Computed properties of Li4CaSc3 (Cmmm)

Li4CaSc3 was derived from Mg5Sc3 (Cmmm) by replacing Mg by Ca, then replacing 80% of the Ca by Li in an ordered pattern.

How was it computed?
Our DFT code relaxed the cell in PBEsol, with our DFT code's soft PAW datasets, plane waves to 420 eV, Gaussian smearing of 0.1 eV. A copy was also relaxed with the hybrid HSE06 (our DFT code), the machine-learned potential PET-OMAD-S and r2SCAN (our DFT code).

Computing times, on virtual CPUs of a shared AMD EPYC server
Method | k-points | One run
PBEsol (our DFT code) | 6×6×7 | 32 s on 1 CPU
r2SCAN (our DFT code) | 6×6×7 | 38 s on 1 CPU
HSE06 (our DFT code) | 5×5×6 | 76 s on 2 CPUs
PET-OMAD-S | n/a | under 1 s on 1 CPU
One run is the wall time to compute the 8-atom cell from scratch, at fixed geometry with those k-points, plus any analysis of its bands, orbitals and charges, which differs between methods.

HSE06 tends to make a metal's bands too wide and its moments too large, so a GGA is often nearer to measurement. The density of states is a broadened average over interpolated bands, and can be 20% or more from the value at the Fermi level itself.

Where are the atoms?
{"space_group": "Cmmm (No. 65)", "abc_angstrom": [7.185, 10.065, 4.993], "angles": [90, 90, 90], "sites": [["Ca", "2b", 0, 0.5, 0], ["Li", "4e", 0.25, 0.25, 0], ["Li", "4h", 0.2485, 0, 0.5], ["Sc", "2a", 0, 0, 0], ["Sc", "4j", 0, 0.2318, 0.5]]}

What does the calculation predict?
Property | PBEsol | HSE06 | PET-OMAD-S | r2SCAN
Formation energy (eV/atom) | 0.218 | 0.214 | 0.216 | 0.213
Volume per atom (Å³) | 22.57 | 23.35 | 22.33 | 23.46
Bulk modulus (GPa) | 31 | 31 | 29 | 30
Density of states within 0.4 eV of E_F (states/eV per atom) | 1.29 | 0.88 | n/a | 1.17
Shear modulus (GPa) | 17 | 15 | 14 | 16
Debye temperature from elasticity (K) | 354 | 330 | 322 | 348

It has no band gap in PBEsol, and the states at the Fermi level are mainly Sc d. It has none in HSE06 either. PBEsol in the program GPAW has no result, as it didn't converge within the allowed steps.

What is known of its stability?
At 0 K, PBEsol finds no imaginary vibration at the zone centre. In PBEsol it is unstable against its elements.